Relaxed structures: In5Ga2As3Sb4

One point defect at a time was put into In5Ga2As3Sb4: Ga vacancy (next to 3 As and 1 Sb); As vacancy (next to 4 In); Sb-on-In antisite (site 5 of 5). The perfect cell has 42 atoms. Its lattice was held, and the atoms relaxed.

In5Ga2As3Sb4 (Cm), relaxed in r2SCAN:
{"group": "Cm", "cell": {"a": 7.655, "b": 4.42, "c": 25.437, "beta": 95.76}, "sites": [["As", "2a", 0.0328, 0.5, 0.5984], ["As", "2a", 0.1815, 0.5, 0.0443], ["As", "2a", 0.3202, 0.5, 0.4605], ["Ga", "2a", 0.1447, 0, 0.4342], ["Ga", "2a", 0.2138, 0.5, 0.1415], ["In", "2a", 0.0037, 0, 0.0113], ["In", "2a", 0.0674, 0.5, 0.7023], ["In", "2a", 0.2855, 0, 0.8564], ["In", "2a", 0.355, 0.5, 0.5651], ["In", "2a", 0.429, 0, 0.2869], ["Sb", "2a", 0.1098, 0, 0.3292], ["Sb", "2a", 0.2485, 0, 0.7454], ["Sb", "2a", 0.3917, 0, 0.1752], ["Sb", "2a", 0.4665, 0.5, 0.8993]]}

In5Ga2As3Sb4 (Cm), relaxed in PBEsol:
{"group": "Cm", "cell": {"a": 7.624, "b": 4.402, "c": 25.304, "beta": 95.76}, "sites": [["As", "2a", 0.0325, 0.5, 0.5978], ["As", "2a", 0.1814, 0.5, 0.0442], ["As", "2a", 0.3201, 0.5, 0.46], ["Ga", "2a", 0.145, 0, 0.4349], ["Ga", "2a", 0.2139, 0.5, 0.1417], ["In", "2a", 0.0039, 0, 0.0118], ["In", "2a", 0.0672, 0.5, 0.7016], ["In", "2a", 0.2855, 0, 0.8563], ["In", "2a", 0.3549, 0.5, 0.565], ["In", "2a", 0.429, 0, 0.2869], ["Sb", "2a", 0.1099, 0, 0.3295], ["Sb", "2a", 0.2485, 0, 0.7454], ["Sb", "2a", 0.3918, 0, 0.1753], ["Sb", "2a", 0.4666, 0.5, 0.8996]]}

In5Ga2As3Sb4 (Cm), relaxed in r2SCAN+D3(BJ)-ATM:
{"group": "Cm", "cell": {"a": 7.621, "b": 4.4, "c": 25.339, "beta": 95.75}, "sites": [["As", "2a", 0.0327, 0.5, 0.5983], ["As", "2a", 0.1815, 0.5, 0.0443], ["As", "2a", 0.3202, 0.5, 0.4603], ["Ga", "2a", 0.1448, 0, 0.4343], ["Ga", "2a", 0.2138, 0.5, 0.1416], ["In", "2a", 0.0038, 0, 0.0114], ["In", "2a", 0.0674, 0.5, 0.7021], ["In", "2a", 0.2855, 0, 0.8564], ["In", "2a", 0.3549, 0.5, 0.565], ["In", "2a", 0.429, 0, 0.2869], ["Sb", "2a", 0.1098, 0, 0.3293], ["Sb", "2a", 0.2485, 0, 0.7454], ["Sb", "2a", 0.3917, 0, 0.1752], ["Sb", "2a", 0.4665, 0.5, 0.8994]]}

A neutral Ga vacancy (next to 3 As and 1 Sb) in In5Ga2As3Sb4 (Cm), 42-atom cell, relaxed in r2SCAN:
41
Lattice="0 -7.6554 0 -6.6298 3.8277 0 2.2099 -1.2759 -25.3087" pbc="T T T"
In 0.002 -5.103 -25.021
In -2.209 -1.278 -25.021
In -4.417 2.55 -24.992
As -2.197 -3.824 -24.182
As -4.417 -0.013 -24.182
As -0.009 0.005 -24.191
Ga -2.223 -3.839 -21.696
Ga -4.417 0.017 -21.696
Ga 0.011 -0.006 -21.709
Sb -4.423 -2.566 -20.833
Sb 0.011 -2.542 -20.833
Sb -2.218 1.28 -20.817
In -4.476 -3.141 -17.962
In 0.482 -2.208 -17.962
In -2.687 1.551 -17.932
Sb 0.007 -5.059 -17.23
Sb -2.245 -1.304 -17.23
Sb -4.401 2.541 -14.846
Ga 0.006 -5.101 -14.59
Ga -2.209 -1.283 -14.59
As -2.132 -3.792 -13.766
As -4.412 -0.086 -13.766
As -0.066 0.038 -13.78
In -2.218 -3.833 -11.109
In -4.419 0.01 -11.109
In 0.006 -0.003 -11.12
As -0.003 -2.552 -10.263
As -4.421 -2.549 -10.263
As -2.206 1.274 -10.26
In -4.419 -2.555 -7.624
In 0.003 -2.551 -7.624
In -2.211 1.276 -7.621
Sb 0.002 -5.105 -6.511
Sb -2.208 -1.277 -6.511
Sb -4.42 2.552 -6.505
In 0.003 -5.109 -3.686
In -2.204 -1.276 -3.686
In -4.422 2.553 -3.679
Sb -2.206 -3.829 -2.579
Sb -4.417 -0.003 -2.579
Sb 0.001 0 -2.561

A neutral Ga vacancy (next to 3 As and 1 Sb) in In5Ga2As3Sb4 (Cm), 42-atom cell, relaxed in PBEsol:
41
Lattice="0 -7.6241 0 -6.6026 3.812 0 2.2009 -1.2707 -25.1759" pbc="T T T"
In 0.001 -5.084 -24.876
In -2.2 -1.271 -24.876
In -4.4 2.541 -24.84
As -2.187 -3.806 -24.037
As -4.4 -0.015 -24.037
As -0.01 0.006 -24.037
Ga -2.213 -3.822 -21.553
Ga -4.399 0.016 -21.553
Ga 0.017 -0.01 -21.553
Sb -4.399 -2.555 -20.677
Sb 0.013 -2.537 -20.677
Sb -2.209 1.275 -20.675
In -4.403 -3.138 -17.816
In 0.516 -2.242 -17.816
In -2.716 1.568 -17.813
Sb 0 -5.082 -17.163
Sb -2.201 -1.271 -17.163
Sb -4.405 2.544 -14.858
Ga -0.005 -5.081 -14.528
Ga -2.205 -1.267 -14.528
As -2.133 -3.769 -13.741
As -4.405 -0.08 -13.741
As -0.076 0.044 -13.739
In -2.215 -3.818 -11.088
In -4.404 0.015 -11.088
In 0.008 -0.005 -11.085
As -4.403 -2.532 -10.23
As -0.009 -2.545 -10.23
As -2.198 1.269 -10.228
In -4.399 -2.542 -7.598
In 0.002 -2.543 -7.598
In -2.203 1.272 -7.597
Sb 0.002 -5.086 -6.478
Sb -2.197 -1.27 -6.478
Sb -4.403 2.542 -6.476
In 0.002 -5.09 -3.663
In -2.194 -1.269 -3.663
In -4.406 2.544 -3.66
Sb -2.198 -3.813 -2.557
Sb -4.399 -0.002 -2.557
Sb 0.001 -0.001 -2.532

A neutral Ga vacancy (next to 3 As and 1 Sb) in In5Ga2As3Sb4 (Cm), 42-atom cell, relaxed in r2SCAN+D3(BJ)-ATM:
41
Lattice="0 -7.6213 0 -6.6003 3.8107 0 2.2001 -1.2702 -25.2113" pbc="T T T"
In 0 -5.079 -24.921
In -2.202 -1.271 -24.921
In -4.4 2.54 -24.89
As -2.189 -3.805 -24.083
As -4.4 -0.012 -24.083
As -0.012 0.007 -24.092
Ga -2.215 -3.82 -21.605
Ga -4.399 0.017 -21.605
Ga 0.008 -0.005 -21.618
Sb -4.405 -2.553 -20.744
Sb 0.009 -2.53 -20.744
Sb -2.21 1.276 -20.728
In -4.453 -3.136 -17.887
In 0.489 -2.197 -17.887
In -2.689 1.553 -17.856
Sb 0.005 -5.039 -17.17
Sb -2.233 -1.296 -17.17
Sb -4.379 2.528 -14.808
Ga 0.008 -5.08 -14.537
Ga -2.197 -1.278 -14.537
As -2.119 -3.775 -13.722
As -4.391 -0.088 -13.722
As -0.065 0.038 -13.736
In -2.207 -3.817 -11.073
In -4.398 0.009 -11.073
In 0.009 -0.005 -11.084
As -4.4 -2.538 -10.229
As -0.002 -2.542 -10.229
As -2.194 1.267 -10.227
In -4.398 -2.544 -7.598
In 0.004 -2.541 -7.598
In -2.199 1.27 -7.597
Sb 0.003 -5.083 -6.484
Sb -2.197 -1.272 -6.484
Sb -4.398 2.539 -6.479
In 0.001 -5.088 -3.671
In -2.194 -1.268 -3.671
In -4.402 2.542 -3.665
Sb -2.197 -3.81 -2.564
Sb -4.399 -0.003 -2.564
Sb 0.002 -0.001 -2.544

A neutral As vacancy (next to 4 In) in In5Ga2As3Sb4 (Cm), 42-atom cell, relaxed in r2SCAN:
41
Lattice="0 -7.6554 0 -6.6298 3.8277 0 2.2099 -1.2759 -25.3087" pbc="T T T"
In 0.001 -5.091 -25.094
In -2.22 -1.283 -25.094
In -4.41 2.546 -25.096
As -2.21 -3.83 -24.207
As -4.418 0.001 -24.207
As 0 0 -24.24
Ga -2.209 -3.831 -21.726
Ga -4.416 0.001 -21.726
Ga -0.001 0.001 -21.749
Sb -4.421 -2.555 -20.852
Sb 0.002 -2.549 -20.852
Sb -2.205 1.273 -20.835
In -4.422 -2.553 -17.994
In 0 -2.549 -17.994
In -2.207 1.274 -17.966
Sb 0.011 -5.096 -16.868
Sb -2.211 -1.289 -16.868
Sb -4.428 2.556 -16.869
Ga -0.012 -5.111 -14.168
Ga -2.21 -1.262 -14.168
Ga -4.407 2.544 -14.169
As -2.21 -3.869 -13.471
As -4.384 0.02 -13.471
As -0.033 0.019 -13.471
In -2.215 -3.909 -10.774
In -4.352 0.045 -10.774
In -0.069 0.04 -10.774
As -0.004 -2.552 -10.05
As -4.422 -2.548 -10.05
In -2.209 1.275 -8.621
In -4.42 -2.551 -7.408
In -0.001 -2.552 -7.408
Sb -0.24 -5.241 -6.635
Sb -2.211 -0.999 -6.635
Sb -4.182 2.414 -6.634
In -0.067 -5.141 -3.793
In -2.211 -1.199 -3.793
In -4.354 2.514 -3.793
Sb -2.21 -3.773 -2.653
Sb -4.467 -0.027 -2.653
Sb 0.046 -0.026 -2.654

A neutral As vacancy (next to 4 In) in In5Ga2As3Sb4 (Cm), 42-atom cell, relaxed in PBEsol:
41
Lattice="0 -7.6241 0 -6.6026 3.812 0 2.2009 -1.2707 -25.1759" pbc="T T T"
In 0.001 -5.068 -24.97
In -2.213 -1.279 -24.97
In -4.39 2.535 -24.973
As -2.201 -3.815 -24.084
As -4.399 0.002 -24.084
As 0 0 -24.124
Ga -2.199 -3.817 -21.607
Ga -4.397 0.001 -21.607
Ga -0.002 0.001 -21.636
Sb -4.403 -2.545 -20.74
Sb 0.002 -2.538 -20.74
Sb -2.195 1.267 -20.718
In -4.405 -2.544 -17.899
In 0.001 -2.537 -17.899
In -2.196 1.268 -17.863
Sb 0.013 -5.073 -16.772
Sb -2.202 -1.287 -16.772
Sb -4.41 2.546 -16.773
Ga -0.006 -5.087 -14.078
Ga -2.2 -1.263 -14.078
Ga -4.393 2.536 -14.08
As -2.201 -3.851 -13.393
As -4.368 0.019 -13.393
As -0.03 0.017 -13.393
In -2.208 -3.895 -10.705
In -4.333 0.047 -10.705
In -0.071 0.041 -10.704
As -4.405 -2.536 -9.974
As -0.006 -2.541 -9.974
In -2.2 1.27 -8.684
In -4.402 -2.54 -7.337
In -0.001 -2.542 -7.337
Sb -0.285 -5.247 -6.617
Sb -2.201 -0.941 -6.617
Sb -4.119 2.378 -6.616
In -0.079 -5.127 -3.787
In -2.202 -1.18 -3.787
In -4.324 2.497 -3.786
Sb 0.055 -0.032 -2.65
Sb -2.201 -3.746 -2.648
Sb -4.459 -0.033 -2.648

A neutral As vacancy (next to 4 In) in In5Ga2As3Sb4 (Cm), 42-atom cell, relaxed in r2SCAN+D3(BJ)-ATM:
41
Lattice="0 -7.6213 0 -6.6003 3.8107 0 2.2001 -1.2702 -25.2113" pbc="T T T"
In 0.001 -5.068 -24.999
In -2.211 -1.278 -24.999
In -4.39 2.534 -25.001
As -2.2 -3.813 -24.113
As -4.398 0.001 -24.113
As 0 0 -24.149
Ga -0.002 0.001 -21.665
Ga -2.199 -3.815 -21.64
Ga -4.396 0.001 -21.64
Sb -4.402 -2.544 -20.77
Sb 0.002 -2.537 -20.77
Sb -2.195 1.267 -20.75
In -4.402 -2.542 -17.925
In 0.001 -2.537 -17.925
In -2.197 1.268 -17.892
Sb 0.012 -5.072 -16.795
Sb -2.201 -1.285 -16.795
Sb -4.409 2.546 -16.795
Ga -0.008 -5.086 -14.105
Ga -2.2 -1.261 -14.105
Ga -4.391 2.535 -14.106
As -2.2 -3.852 -13.415
As -4.364 0.021 -13.415
As -0.034 0.02 -13.414
In -2.205 -3.905 -10.727
In -0.082 0.047 -10.726
In -4.321 0.052 -10.727
As -4.403 -2.537 -10.013
As -0.004 -2.54 -10.013
In -2.199 1.27 -8.622
In -4.401 -2.54 -7.379
In -0.001 -2.54 -7.379
Sb -0.25 -5.224 -6.617
Sb -2.201 -0.982 -6.617
Sb -4.152 2.397 -6.616
In -0.069 -5.12 -3.787
In -2.2 -1.19 -3.787
In -4.331 2.501 -3.787
Sb -2.2 -3.754 -2.644
Sb -4.449 -0.029 -2.644
Sb 0.049 -0.028 -2.645

A neutral Sb-on-In antisite (site 5 of 5) in In5Ga2As3Sb4 (Cm), 42-atom cell, spin-polarized, relaxed in r2SCAN:
42
Lattice="0 -7.6554 0 -6.6298 3.8277 0 2.2099 -1.2759 -25.3087" pbc="T T T"
In -0.002 -5.087 -25.072
In -2.199 -1.282 -25.072
In -4.435 2.545 -25.072
As -0.003 -7.632 -24.256
As -2.232 -3.837 -24.256
As -4.403 -0.01 -24.255
Ga -0.003 -7.63 -21.808
Ga -2.234 -3.838 -21.808
Ga -4.404 -0.009 -21.806
Sb -0.005 -2.549 -21.16
Sb -4.423 -2.55 -20.925
Sb -2.213 1.278 -20.925
In -4.419 -2.552 -18.1
Sb 0.002 -2.553 -18.093
In -2.209 1.276 -18.1
Sb -4.394 -5.089 -16.879
Sb 0 -5.134 -16.879
Sb -2.233 -1.262 -16.882
Ga 0.003 -5.086 -14.196
Ga -2.189 -1.288 -14.196
Ga -4.434 2.54 -14.196
As -2.205 -3.827 -13.597
As -4.419 0 -13.597
As 0.002 -0.005 -13.597
In -2.202 -3.825 -10.93
In -4.422 0.001 -10.93
In 0.001 -0.008 -10.93
As -2.208 -6.379 -10.138
As -4.419 -2.554 -10.138
As 0.005 -2.554 -10.121
In -2.21 -6.374 -7.507
In -4.425 -2.554 -7.507
In 0.005 -2.554 -7.492
Sb -2.214 -1.274 -6.461
Sb -4.417 -5.101 -6.437
Sb 0 -5.107 -6.437
In -2.212 -1.275 -3.664
In -4.418 -5.103 -3.632
In 0 -5.105 -3.632
Sb -2.209 -3.817 -2.582
Sb -4.412 -0.004 -2.581
Sb -0.009 -0.006 -2.582

A neutral Sb-on-In antisite (site 5 of 5) in In5Ga2As3Sb4 (Cm), 42-atom cell, spin-polarized, relaxed in PBEsol:
42
Lattice="0 -7.6241 0 -6.6026 3.812 0 2.2009 -1.2707 -25.1759" pbc="T T T"
In -0.002 -5.07 -24.929
In -2.192 -1.276 -24.928
In -4.414 2.536 -24.929
As -0.002 -7.607 -24.13
As -2.217 -3.819 -24.13
As -4.389 -0.007 -24.129
Ga -0.002 -7.594 -21.685
Ga -2.228 -3.825 -21.685
Ga -4.382 -0.012 -21.683
Sb -0.004 -2.539 -21.02
Sb -4.404 -2.54 -20.816
Sb -2.203 1.272 -20.816
In -4.401 -2.542 -18.01
Sb 0.001 -2.542 -18.013
In -2.2 1.271 -18.01
Sb -4.372 -5.066 -16.799
Sb 0 -5.117 -16.799
Sb -2.229 -1.254 -16.8
Ga 0.003 -5.059 -14.123
Ga -2.175 -1.285 -14.124
Ga -4.421 2.527 -14.123
As 0.002 -7.624 -13.54
As -2.2 -3.814 -13.54
As -4.398 -0.002 -13.54
In -2.194 -3.809 -10.879
In -4.404 0.001 -10.879
In 0.001 -0.008 -10.879
As -2.199 -6.353 -10.09
As -4.402 -2.543 -10.09
As 0.004 -2.544 -10.074
In -2.202 -6.347 -7.468
In -4.408 -2.544 -7.468
In 0.004 -2.543 -7.452
Sb -4.4 -5.08 -6.4
Sb -0.001 -5.086 -6.4
Sb -2.206 -1.268 -6.423
In -4.399 -5.083 -3.608
In 0.001 -5.085 -3.608
In -2.202 -1.27 -3.639
Sb -2.199 -3.803 -2.56
Sb -4.394 -0.004 -2.559
Sb -0.007 -0.006 -2.56

A neutral Sb-on-In antisite (site 5 of 5) in In5Ga2As3Sb4 (Cm), 42-atom cell, spin-polarized, relaxed in r2SCAN+D3(BJ)-ATM:
42
Lattice="0 -7.6213 0 -6.6003 3.8107 0 2.2001 -1.2702 -25.2113" pbc="T T T"
In -0.002 -5.062 -24.974
In -2.188 -1.277 -24.973
In -4.418 2.533 -24.974
As -0.003 -7.596 -24.161
As -2.224 -3.821 -24.161
As -4.382 -0.01 -24.16
Ga -0.003 -7.593 -21.721
Ga -2.226 -3.822 -21.721
Ga -4.383 -0.01 -21.719
Sb -0.005 -2.538 -21.085
Sb -4.403 -2.539 -20.84
Sb -2.203 1.272 -20.84
In -4.399 -2.541 -18.028
Sb 0.002 -2.542 -18.032
In -2.199 1.27 -18.028
Sb -4.376 -5.067 -16.811
Sb 0.001 -5.109 -16.811
Sb -2.221 -1.258 -16.813
Ga 0.003 -5.063 -14.138
Ga -2.179 -1.282 -14.139
Ga -4.414 2.529 -14.138
As -2.195 -3.81 -13.548
As -4.399 -0.001 -13.549
As 0.002 -0.004 -13.548
In -2.193 -3.808 -10.89
In -4.402 0.001 -10.891
In 0.001 -0.008 -10.89
As -2.198 -6.35 -10.104
As -4.4 -2.542 -10.104
As 0.005 -2.543 -10.087
In -2.201 -6.344 -7.482
In -4.407 -2.543 -7.482
In 0.005 -2.543 -7.467
Sb -4.398 -5.079 -6.41
Sb -0.001 -5.084 -6.41
Sb -2.204 -1.268 -6.438
In -2.202 -1.269 -3.654
In -4.399 -5.08 -3.618
In 0 -5.082 -3.618
Sb -2.199 -3.799 -2.568
Sb -4.391 -0.005 -2.567
Sb -0.009 -0.007 -2.568
